Relaxed structures: CoNiSi4

In CoNiSi4, every Co atom was replaced by Ru, Pd, Ir or Pt. Each began in the structure of CoNiSi4, and the atoms and the lattice relaxed within its symmetry.

RuNiSi4 (R-3m), unstable to distortion according to a learned potential, relaxed in PBEsol (VASP):
{"group": "R-3m", "cell": {"a": 3.827, "c": 39.42}, "sites": [["Ni", "6c", 0, 0, 0.3716], ["Ru", "6c", 0, 0, 0.121], ["Si", "6c", 0, 0, 0.0598], ["Si", "6c", 0, 0, 0.1838], ["Si", "6c", 0, 0, 0.3128], ["Si", "6c", 0, 0, 0.4317]]}

PdNiSi4 (R-3m), relaxed in PBEsol (VASP):
{"group": "R-3m", "cell": {"a": 3.928, "c": 39.002}, "sites": [["Ni", "6c", 0, 0, 0.3729], ["Pd", "6c", 0, 0, 0.1229], ["Si", "6c", 0, 0, 0.0581], ["Si", "6c", 0, 0, 0.1868], ["Si", "6c", 0, 0, 0.3131], ["Si", "6c", 0, 0, 0.4319]]}

IrNiSi4 (R-3m), relaxed in PBEsol (VASP):
{"group": "R-3m", "cell": {"a": 3.904, "c": 38.643}, "sites": [["Ir", "6c", 0, 0, 0.1222], ["Ni", "6c", 0, 0, 0.3724], ["Si", "6c", 0, 0, 0.0592], ["Si", "6c", 0, 0, 0.1863], ["Si", "6c", 0, 0, 0.3124], ["Si", "6c", 0, 0, 0.4332]]}

PtNiSi4 (R-3m), relaxed in PBEsol (VASP):
{"group": "R-3m", "cell": {"a": 3.955, "c": 38.735}, "sites": [["Ni", "6c", 0, 0, 0.373], ["Pt", "6c", 0, 0, 0.1231], ["Si", "6c", 0, 0, 0.0575], ["Si", "6c", 0, 0, 0.1875], ["Si", "6c", 0, 0, 0.3128], ["Si", "6c", 0, 0, 0.4321]]}

IrNiSi4 (R-3m), held on the lattice of CoNiSi4, relaxed in PBEsol (VASP):
{"group": "R-3m", "cell": {"a": 3.768, "c": 37.068}, "sites": [["Ir", "6c", 0, 0, 0.1217], ["Ni", "6c", 0, 0, 0.3719], ["Si", "6c", 0, 0, 0.0583], ["Si", "6c", 0, 0, 0.1862], ["Si", "6c", 0, 0, 0.3121], ["Si", "6c", 0, 0, 0.4323]]}
